Relaxed structures: Ge5Si3

One point defect at a time was put into Ge5Si3: Si vacancy (site 1 of 3); Ge-on-Si antisite (site 2 of 3). The perfect cell has 32 atoms. Its lattice was held, and the atoms relaxed.

A neutral Si vacancy (site 1 of 3) in Ge5Si3 (P3m1), 32-atom cell, relaxed in PBEsol (GPAW):
{"group": "P3m1", "cell": {"a": 7.886, "c": 12.936}, "sites": [["Ge", "1a", 0, 0, 0.4519], ["Ge", "1a", 0, 0, 0.9088], ["Ge", "1b", "1/3", "2/3", 0.6503], ["Ge", "1b", "1/3", "2/3", 0.8424], ["Ge", "1c", "2/3", "1/3", 0.3422], ["Ge", "3d", 0.0035, 0.5018, 0.4058], ["Ge", "3d", 0.1587, 0.3174, 0.3481], ["Ge", "3d", 0.3167, 0.1584, 0.6427], ["Ge", "3d", 0.3317, 0.1659, 0.8371], ["Ge", "3d", 0.5002, 0.0004, 0.9086], ["Si", "1a", 0, 0, 0.0951], ["Si", "1c", "2/3", "1/3", 0.154], ["Si", "3d", 0.0006, 0.5003, 0.0979], ["Si", "3d", 0.1647, 0.3294, 0.1567], ["Si", "3d", 0.5007, 0.0013, 0.5906]]}

A neutral Ge-on-Si antisite (site 2 of 3) in Ge5Si3 (P3m1), 32-atom cell, relaxed in PBEsol (GPAW):
{"group": "P3m1", "cell": {"a": 7.886, "c": 12.936}, "sites": [["Ge", "1a", 0, 0, 0.0962], ["Ge", "1a", 0, 0, 0.4071], ["Ge", "1a", 0, 0, 0.9074], ["Ge", "1b", "1/3", "2/3", 0.6536], ["Ge", "1b", "1/3", "2/3", 0.8447], ["Ge", "1c", "2/3", "1/3", 0.3413], ["Ge", "3d", 0.0001, 0.5001, 0.9108], ["Ge", "3d", 0.167, 0.3339, 0.3415], ["Ge", "3d", 0.3337, 0.1668, 0.6532], ["Ge", "3d", 0.3343, 0.1671, 0.8442], ["Ge", "3d", 0.5, 0.0001, 0.4077], ["Si", "1a", 0, 0, 0.5925], ["Si", "1c", "2/3", "1/3", 0.1538], ["Si", "3d", 0, 0.5, 0.5926], ["Si", "3d", 0, 0.5, 0.0967], ["Si", "3d", 0.1688, 0.3375, 0.1544]]}
